Crystal record: Li3FeAs2O8 (C2/c)

The starting structure is that of Li3MnP2O8 (C2/c), with Mn replaced by Fe, and P replaced by As.

Method
VASP relaxed the atoms and the lattice in PBE+U, with PBE PAW potentials (Li_sv, O, Fe_pv, As), a 520 eV cutoff, Gaussian smearing of 0.05 eV, U = 5.3 eV on Fe d and 5×5×2 k-points along the computed cell's own vectors. r2SCAN was run once at that geometry, with no U, from the same starting spins. The spins are collinear and spin–orbit coupling is left out, so no moment has an orbital part. An atom's moment is the part within a sphere round it, so the atoms' moments needn't add up to the cell's. In a test, such moments on V to Ni lay typically 0.2 to 0.4 μB from measured ordered moments. In a test, a search of spin orders like the one below ended with antiparallel spins for three in four known antiferromagnets, and with parallel ones for seven in eight ferromagnets.

Computing times, on virtual CPUs of a shared Intel Xeon server
Method | k-points | Work | Runs | Total CPU time
PBE+U (VASP) | 5×5×2 | 1 cell of 28 atoms, relaxed | 3 | 60 min
r2SCAN (VASP) | 5×5×2 | 1 cell of 28 atoms, fixed geometry | 1 | 69 min
A total includes any relaxation, mostly from another method's geometry, and further runs for band edges, spin states, other properties or references, whose cells and meshes can differ.

The PBE+U formation energy is against the pure elements, each relaxed by the same method but with no U on Fe. It includes the fitted corrections of Wang et al. (2021) that the Materials Project uses: −0.687 eV for each O and −2.256 eV for each Fe. In a test on known compounds, such values lay typically 0.05 eV per atom from measured enthalpies, and over 0.18 in one case of ten. It doesn't show whether the crystal is stable against other compounds.

Structure
The crystal is monoclinic, C2/c (No. 15), with a = 9.684 Å, b = 4.840 Å, c = 13.580 Å, β = 102.8°. These and the sites are of the conventional cell, and the computed one has 28 atoms.

Element | Site | Position | Spin moment in PBE+U (μB) | Spin moment in r2SCAN (μB)
Li | 4e | 0, 0.0447, 1/4 | 0.00 | 0.00
Li | 8f | 0.3324, 0.0352, 0.3433 | 0.00 | 0.00
O | 8f | 0.4722, 0.2781, 0.1343 | 0.07 | 0.08
O | 8f | 0.1127, 0.3200, 0.4823 | 0.09 | 0.12
O | 8f | 0.1609, 0.3145, 0.2866 | 0.01 | 0.02
O | 8f | 0.1792, 0.1778, 0.0807 | 0.08 | 0.11
Fe | 4a | 0, 0, 0 | 4.32 | 4.16
As | 8f | 0.3434, 0.0187, 0.1107 | 0.02 | 0.02

Results
Property | Method and value
Net spin moment of the 28-atom cell | PBE+U gives 10.00 μB, r2SCAN gives 10.03 μB
Formation energy | PBE+U gives −2.008 eV/atom
Volume | PBE+U gives 11.09 Å³ per atom

In PBE+U the state given has parallel spins, and a gap at the computed k-points. Its spins started with sizes of 5 μB on Fe. The crystal was first relaxed from a start with parallel spins, and one other pattern of signs was then tried at that geometry. The first state is the one given. The other had antiparallel spins that cancel, and lay within 1 meV per atom of Fe of it, above or below. So small a difference leaves the true order open. The relaxation kept the symmetry of the atoms and their starting spins. Any distortions of under 0.02 Å were then averaged out.